Monoclinic Ca2FeReO6 from first principles

The starting structure is Materials Project mp-31763.

Method
VASP relaxed the atoms and the lattice in PBE+U, with PBE PAW potentials (O, Ca_pv, Fe_pv, Re), a 520 eV cutoff, Gaussian smearing of 0.05 eV, U = 5.3 eV on Fe d and 5×4×3 k-points along the computed cell's own vectors. r2SCAN was run once at that geometry, with no U, from the same starting spins. The spins are collinear and spin–orbit coupling is left out, so no moment has an orbital part. An atom's moment is the part within a sphere round it, so the atoms' moments needn't add up to the cell's. In a test, such moments on V to Ni lay typically 0.2 to 0.4 μB from measured ordered moments. In a test, a search of spin orders like the one below ended with antiparallel spins for three in four known antiferromagnets, and with parallel ones for seven in eight ferromagnets.

Computing times, on virtual CPUs of a shared server
Method | k-points | Work | Runs | Total CPU time
PBE+U (VASP) | 5×4×3 | 1 cell of 20 atoms, relaxed | 12 | 13 h
r2SCAN (VASP) | 5×4×3 | 1 cell of 20 atoms, fixed geometry | 1 | 1.7 h
A total includes any relaxation, mostly from another method's geometry, and further runs for band edges, spin states, other properties or references, whose cells and meshes can differ.

In a metal, r2SCAN tends to overstate moments. The PBE+U formation energy is against the pure elements, each relaxed by the same method but with no U on Fe. It includes the fitted corrections of Wang et al. (2021) that the Materials Project uses: −0.687 eV for each O and −2.256 eV for each Fe. In a test on known compounds, such values lay typically 0.05 eV per atom from measured enthalpies, and over 0.18 in one case of ten. It doesn't show whether the crystal is stable against other compounds.

Structure
The crystal is monoclinic (P21/c). Its 20-atom cell in POSCAR format:
Ca2FeReO6
1.0
5.4614 0 0.0015
0 5.7227 0
-5.4374 0 7.717
O Ca Fe Re
12 4 2 2
Direct
0.1472 0.4664 0.2443
0.8528 0.9664 0.2557
0.8528 0.5336 0.7557
0.1472 0.0336 0.7443
0.6649 0.8167 0.4539
0.3351 0.3167 0.0461
0.3351 0.1833 0.5461
0.6649 0.6833 0.9539
0.2321 0.7167 0.5535
0.7679 0.2167 0.9465
0.2321 0.7833 0.0535
0.7679 0.2833 0.4465
0.7353 0.939 0.7482
0.2647 0.439 0.7518
0.2647 0.061 0.2518
0.7353 0.561 0.2482
0.5 0.5 0.5
0.5 0 0
0 0 0.5
0 0.5 0

Spin moments in μB, in the same order of atoms:
PBE+U: 0.00 0.00 0.00 0.00 0.00 0.00 0.00 0.00 0.01 0.01 0.01 0.01 −0.02 −0.02 −0.02 −0.02 3.71 3.71 −0.71 −0.71
r2SCAN: 0.05 0.05 0.05 0.05 0.04 0.04 0.04 0.04 0.04 0.04 0.04 0.04 −0.02 −0.02 −0.02 −0.02 3.85 3.85 −1.10 −1.10

Results
Property | Method and value
Net spin moment of the 20-atom cell | PBE+U gives 6.00 μB, r2SCAN gives 6.00 μB
Formation energy | PBE+U gives −2.567 eV/atom
Volume | PBE+U gives 12.06 Å³ per atom

In PBE+U the state given has antiparallel spins that don't cancel, and no gap or one of under 0.1 eV. Its spins started with sizes of 5 μB on Fe and 1 μB on Re. The crystal was first relaxed from a start with parallel spins, and two other patterns of signs were then tried at that geometry. The lower lay 64 meV per atom of Fe or Re below the first state, so it was relaxed in its turn and is the one given. The first had parallel spins, with a net moment of 8.94 μB for this cell. An order that wasn't tried may lie lower. The relaxation kept the symmetry of the atoms and their starting spins. Any distortions of under 0.02 Å were then averaged out.

Experiment
The measured ordered moment of Fe is 4 μB at 2 K (Westerburg et al., 2002; it includes the orbital moment), while PBE+U gives 3.71 μB. The measured ordered moment of Re is −0.81 μB at 2 K (Westerburg et al., 2002; it includes the orbital moment). The measured magnetic order is ferrimagnetic at 2 K (Westerburg et al., 2002).